Crystal record: C7H3F2P (P21/m)

This crystal was modelled from C7H3F2N (P21/m) by replacing N by P.

Method
We optimised the atoms and lattice with plane-wave r2SCAN+D3(BJ) in our DFT code, keeping the symmetry. We then ran the hybrid HSEsol (VASP) on the result. For comparison we relaxed it with rVV10 (our DFT code).

Computing times, on virtual CPUs of a shared AMD EPYC server
Method | k-points | One run
r2SCAN+D3(BJ) (our DFT code) | 5×3×2 | 47 s on 1 CPU
rVV10 (our DFT code) | 5×3×2 | 25 s on 1 CPU
HSE06+D3(BJ) (our DFT code) | 5×3×2 | 80 s on 2 CPUs
HSEsol (VASP) | 3×2×1 | not given
One run is the wall time to compute the 26-atom cell from scratch, at fixed geometry with those k-points, plus any analysis of its bands, orbitals and charges, which differs between methods. Semilocal runs correct the energies, forces and stresses of HSE06+D3(BJ) (our DFT code) for a coarse k-mesh, and a single run's time leaves them out.

The formation energy's elemental references include diamond-cubic C and orthorhombic P. HSEsol is HSE06's screened hybrid on PBEsol in place of PBE.

Structure
data_C7H3F2P
_symmetry_space_group_name_H-M 'P21/m'
_symmetry_Int_Tables_number 11
_cell_length_a 3.846
_cell_length_b 7.652
_cell_length_c 11.478
_cell_angle_alpha 90
_cell_angle_beta 90.16
_cell_angle_gamma 90
loop_
_atom_site_label
_atom_site_fract_x
_atom_site_fract_y
_atom_site_fract_z
H1 0.4264 0.0322 0.2991
H2 0.1422 0.25 0.9897
C1 0.4053 0.75 0.3131
C2 0.4862 0.5912 0.2581
C3 0.3533 0.0963 0.8491
C4 0.2687 0.25 0.9059
C5 0.2514 0.75 0.4246
P1 0.0882 0.75 0.5476
F1 0.7282 0.0559 0.0993

Stability
At 0 K, rVV10 finds no imaginary vibration at the zone centre.

Properties
Property | r2SCAN+D3(BJ) | HSEsol | rVV10
Band gap (eV) | 2.77 | 3.36 | 2.39
Formation energy (eV/atom) | −0.174 | n/a | −0.209
Volume per atom (Å³) | 12.99 | n/a | 12.78
Bulk modulus (GPa) | n/a | n/a | 10
Harmonic-mean electron mass (m_e) | 2.675 | n/a | 2.456

In r2SCAN+D3(BJ) the gap is indirect; the valence edge is mainly C p and P p; the conduction edge is mainly C p and P p. AK13 in the program VASP disagrees on the harmonic-mean electron mass, giving 5.335 m_e.